Relaxed structures: CaZnO2

One point defect at a time was put into CaZnO2: Zn-on-Ca antisite (site 1 of 3); Ca-on-Zn antisite (site 2 of 3); Zn interstitial. The perfect cell has 36 atoms. Its lattice was held, and the atoms relaxed.

A neutral Zn-on-Ca antisite (site 1 of 3) in CaZnO2 (P3m1), 36-atom cell, relaxed in PBEsol:
{"group": "P31m", "cell": {"a": 6.05, "c": 16.335}, "sites": [["Ca", "1a", 0, 0, 0.4883], ["Ca", "2b", "1/3", "2/3", 0.5048], ["Ca", "2b", "1/3", "2/3", 0.826], ["Ca", "3c", 0, 0.674, 0.0126], ["O", "1a", 0, 0, 0.064], ["O", "1a", 0, 0, 0.3494], ["O", "1a", 0, 0, 0.7057], ["O", "2b", "1/3", "2/3", 0.0546], ["O", "2b", "1/3", "2/3", 0.3623], ["O", "2b", "1/3", "2/3", 0.6887], ["O", "3c", 0, 0.6599, 0.2059], ["O", "3c", 0, 0.6792, 0.5442], ["O", "3c", 0, 0.6903, 0.8724], ["Zn", "1a", 0, 0, 0.183], ["Zn", "1a", 0, 0, 0.8333], ["Zn", "2b", "1/3", "2/3", 0.1748], ["Zn", "3c", 0, 0.6583, 0.3258], ["Zn", "3c", 0, 0.6769, 0.6631]]}

A neutral Ca-on-Zn antisite (site 2 of 3) in CaZnO2 (P3m1), 36-atom cell, relaxed in PBEsol:
{"group": "P31m", "cell": {"a": 6.05, "c": 16.335}, "sites": [["Ca", "1a", 0, 0, 0.1934], ["Ca", "1a", 0, 0, 0.4828], ["Ca", "1a", 0, 0, 0.8315], ["Ca", "2b", "1/3", "2/3", 0.5071], ["Ca", "2b", "1/3", "2/3", 0.8238], ["Ca", "3c", 0, 0.6661, 0.0127], ["O", "1a", 0, 0, 0.0565], ["O", "1a", 0, 0, 0.3444], ["O", "1a", 0, 0, 0.6945], ["O", "2b", "1/3", "2/3", 0.0572], ["O", "2b", "1/3", "2/3", 0.3679], ["O", "2b", "1/3", "2/3", 0.6844], ["O", "3c", 0, 0.6253, 0.2114], ["O", "3c", 0, 0.6616, 0.8746], ["O", "3c", 0, 0.683, 0.5408], ["Zn", "2b", "1/3", "2/3", 0.176], ["Zn", "3c", 0, 0.6417, 0.3295], ["Zn", "3c", 0, 0.6769, 0.6584]]}

A neutral Zn interstitial in CaZnO2 (P3m1), 36-atom cell, relaxed in PBEsol:
37
Lattice="5.2394 -3.025 0 -5.2394 -3.025 0 0 0 -16.3353" pbc="T T T"
O -2.23 -4.681 -14.377
O -0.557 -1.604 -14.4
O 1.164 -4.72 -14.193
Ca 1.209 -2.643 -13.53
Ca -2.273 -2.707 -13.422
Ca 4.639 -2.72 -13.368
O 2.905 -3.188 -11.672
O -0.506 -2.968 -11.623
O -3.416 -3.62 -11.405
Zn -1.69 -4.404 -10.738
Zn 1.196 -2.513 -10.727
Zn -1.713 -1.676 -10.69
Ca -4.184 -2.947 -9.356
O -0.878 -4.912 -9.113
O 1.069 -2.101 -8.893
O -2.294 -1.893 -8.934
Ca -0.664 -3.008 -7.832
Ca 2.828 -2.97 -7.789
O -1.285 -4.491 -6.066
O -1.458 -1.449 -6.129
O 1.209 -3.01 -6.005
Zn 5.086 -3.075 -5.721
Zn 1.917 -4.746 -5.383
Zn 2.12 -1.392 -5.261
Zn -0.533 -2.9 -5.041
O 1.201 -4.801 -3.453
O 2.812 -1.81 -3.393
O -0.595 -1.97 -3.326
Zn 4.642 -2.805 -2.978
Zn -2.419 -2.853 -2.797
Zn 1.2 -2.894 -2.757
O 4.67 -2.813 -1.089
O -2.404 -2.819 -0.903
O 1.16 -2.885 -0.849
Ca -0.612 -1.795 -0.265
Ca 2.935 -1.833 -0.223
Ca 1.102 -4.889 -0.06
